Relaxed structures: YGeS

Films of YGeS were cut with (100) or (101) faces. Each has the bulk's composition, and bare surfaces. Indices refer to the conventional cell of the ordered crystal (P4/nmm). The in-plane lattice was held at the bulk's, and all atoms relaxed.

YGeS (P4/nmm), relaxed in r2SCAN:
{"group": "P4/nmm", "origin": 2, "cell": {"a": 3.771, "c": 8.83}, "sites": [["Ge", "2a", 0.25, 0.75, 0], ["S", "2c", 0.25, 0.25, 0.3772], ["Y", "2c", 0.25, 0.25, 0.7037]]}

YGeS (P4/nmm), relaxed in r2SCAN+D3(BJ):
{"group": "P4/nmm", "origin": 2, "cell": {"a": 3.752, "c": 8.775}, "sites": [["Ge", "2a", 0.25, 0.75, 0], ["S", "2c", 0.25, 0.25, 0.3773], ["Y", "2c", 0.25, 0.25, 0.704]]}

The (100) surface of YGeS (P4/nmm), 11.2 Å film, relaxed in r2SCAN:
18
Lattice="3.7705 0 0 0 8.832 0 0 0 22.3385" pbc="T T F"
S 0 3.552 6.21
Ge 1.885 8.633 6.685
Y 0 6.092 6.76
Y 1.885 2.734 7.978
Ge 0 0.104 8.313
S 1.885 5.525 8.498
S 0 3.343 10.07
Ge 1.885 8.741 10.129
Y 0 6.232 10.476
Y 1.885 2.6 11.862
Ge 0 0.091 12.21
S 1.885 5.489 12.269
S 0 3.307 13.841
Ge 1.885 8.728 14.026
Y 0 6.098 14.361
Y 1.885 2.74 15.579
Ge 0 0.199 15.653
S 1.885 5.28 16.129

The (100) surface of YGeS (P4/nmm), 11.2 Å film, relaxed in PBEsol:
18
Lattice="3.7351 0 0 0 8.6825 0 0 0 22.3385" pbc="T T F"
S 0 3.326 6.245
Y 0 5.819 6.74
Ge 1.868 8.219 6.823
Y 1.868 2.64 8.096
Ge 0 0.226 8.326
S 1.868 5.419 8.51
S 0 3.284 10.09
Ge 1.868 8.578 10.199
Y 0 6.13 10.441
Y 1.868 2.553 11.898
Ge 0 0.105 12.14
S 1.868 5.398 12.248
S 0 3.264 13.829
Ge 1.868 8.457 14.013
Y 0 6.042 14.243
Ge 0 0.464 15.515
Y 1.868 2.863 15.598
S 1.868 5.356 16.093

The (100) surface of YGeS (P4/nmm), 11.2 Å film, relaxed in r2SCAN+D3(BJ):
18
Lattice="3.752 0 0 0 8.7762 0 0 0 22.3385" pbc="T T F"
S 0 3.503 6.218
Ge 1.876 8.56 6.699
Y 0 6.038 6.757
Y 1.876 2.702 8.002
Ge 0 0.106 8.322
S 1.876 5.486 8.502
S 0 3.319 10.076
Ge 1.876 8.686 10.142
Y 0 6.193 10.469
Y 1.876 2.583 11.869
Ge 0 0.09 12.196
S 1.876 5.457 12.263
S 0 3.29 13.837
Ge 1.876 8.671 14.016
Y 0 6.074 14.337
Ge 0 0.216 15.64
Y 1.876 2.739 15.582
S 1.876 5.273 16.12

The (101) surface of YGeS (P4/nmm), 10.3 Å film, relaxed in r2SCAN:
18
Lattice="9.6031 0 0 0 3.7705 0 0 0 22.4244" pbc="T T F"
S 3.434 1.885 6.33
Ge 9.182 1.885 7.464
Y 2.141 0 7.723
Y 5.612 1.885 7.813
Ge 7.82 0 8.334
S 4.368 0 9.259
S 1.598 1.885 9.777
Ge 7.37 1.885 10.327
Y 0.072 0 11.14
Y 4.281 1.885 11.284
Ge 6.585 0 12.097
S 2.755 0 12.647
S 9.587 1.885 13.165
Ge 6.136 1.885 14.09
Y 8.344 0 14.611
Y 2.212 1.885 14.701
Ge 4.774 0 14.96
S 0.918 0 16.094

The (101) surface of YGeS (P4/nmm), 10.3 Å film, relaxed in PBEsol:
18
Lattice="9.4518 0 0 0 3.7351 0 0 0 22.4244" pbc="T T F"
S 3.385 1.868 6.355
Ge 9.103 1.868 7.585
Y 2.127 0 7.766
Y 5.522 1.868 7.837
Ge 7.69 0 8.416
S 4.327 0 9.291
S 1.605 1.868 9.8
Ge 7.255 1.868 10.343
Y 0.078 0 11.137
Y 4.205 1.868 11.288
Ge 6.48 0 12.081
S 2.679 0 12.625
S 9.408 1.868 13.133
Ge 6.045 1.868 14.009
Y 8.214 0 14.588
Y 2.157 1.868 14.658
Ge 4.633 0 14.839
S 0.898 0 16.069

The (101) surface of YGeS (P4/nmm), 10.3 Å film, relaxed in r2SCAN+D3(BJ):
18
Lattice="9.5446 0 0 0 3.752 0 0 0 22.4244" pbc="T T F"
S 3.418 1.876 6.329
Ge 9.131 1.876 7.47
Y 2.123 0 7.727
Y 5.585 1.876 7.814
Ge 7.782 0 8.358
S 4.345 0 9.26
S 1.595 1.876 9.782
Ge 7.328 1.876 10.334
Y 0.076 0 11.146
Y 4.249 1.876 11.278
Ge 6.542 0 12.09
S 2.731 0 12.642
S 9.525 1.876 13.164
Ge 6.088 1.876 14.066
Y 8.286 0 14.61
Y 2.203 1.876 14.698
Ge 4.739 0 14.955
S 0.908 0 16.096
